Relaxed structures: Zr2CS

In Zr2CS, every Zr atom was replaced by Ti, Nb, Sn or Hf. Each began in the structure of Zr2CS, and the atoms and the lattice relaxed within its symmetry.

Nb2CS (P63/mmc), held on the lattice of Zr2CS, relaxed in PBEsol (GPAW):
{"group": "P6_3/mmc", "cell": {"a": 3.382, "c": 12.091}, "sites": [["C", "2a", 0, 0, 0], ["Nb", "4f", "1/3", "2/3", 0.0917], ["S", "2d", "1/3", "2/3", 0.75]]}
